La5AgZn4 (P4/mmm)

The starting structure is a calculated one from the Alexandria database (agm003643326).

Method
Our DFT code relaxed the cell in r2SCAN, with our DFT code's soft PAW datasets, plane waves to 500 eV, Gaussian smearing of 0.1 eV. That geometry also served for the hybrid HSE06 (our DFT code). A copy was also relaxed with PBEsol (our DFT code) and the machine-learned potential PET-OMat-S.

Computing times, on virtual CPUs of a shared AMD EPYC server
Method | k-points | One run
r2SCAN (our DFT code) | 9×9×2 | 60 s on 2 CPUs
PBEsol (our DFT code) | 9×9×2 | 54 s on 1 CPU
HSE06 (our DFT code) | 9×9×2 | 80 s on 8 CPUs
HSE12s (our DFT code) | 9×9×2 | 76 s on 8 CPUs
PET-OMat-S | n/a | under 1 s on 1 CPU
One run is the wall time to compute the 10-atom cell from scratch, at fixed geometry with those k-points, plus any analysis of its bands, orbitals and charges, which differs between methods.

HSE06 tends to make a metal's bands too wide and its moments too large, so a GGA is often nearer to measurement. The density of states is a broadened average over interpolated bands, and can be 20% or more from the value at the Fermi level itself.

Properties
Property | r2SCAN | HSE06 | PBEsol | PET-OMat-S
Formation energy (eV/atom) | −0.316 | n/a | −0.266 | −0.317
Volume per atom (Å³) | 26.71 | n/a | 25.38 | 26.88
Bulk modulus (GPa) | n/a | n/a | 54 | 44
Density of states at E_F (states/eV per atom) | 1.02 | 0.82 | 1.05 | n/a
Shear modulus (GPa) | n/a | n/a | 24 | 19
Debye temperature from elasticity (K) | n/a | n/a | 212 | 190

It has no band gap in r2SCAN, and the states at the Fermi level are mainly La d. It has none in HSE06 or HSE12s either. r2SCAN in the program GPAW has no result, as it didn't converge within the allowed steps.

Stability
At 0 K, PBEsol finds no imaginary vibration at the zone centre.

Structure
data_La5AgZn4
_symmetry_space_group_name_H-M 'P4/mmm'
_symmetry_Int_Tables_number 123
_cell_length_a 3.777
_cell_length_b 3.777
_cell_length_c 18.72
_cell_angle_alpha 90
_cell_angle_beta 90
_cell_angle_gamma 90
loop_
_atom_site_label
_atom_site_fract_x
_atom_site_fract_y
_atom_site_fract_z
Zn1 0.5 0.5 0.1006
Zn2 0.5 0.5 0.2964
Ag1 0.5 0.5 0.5
La1 0 0 0
La2 0 0 0.1995
La3 0 0 0.3951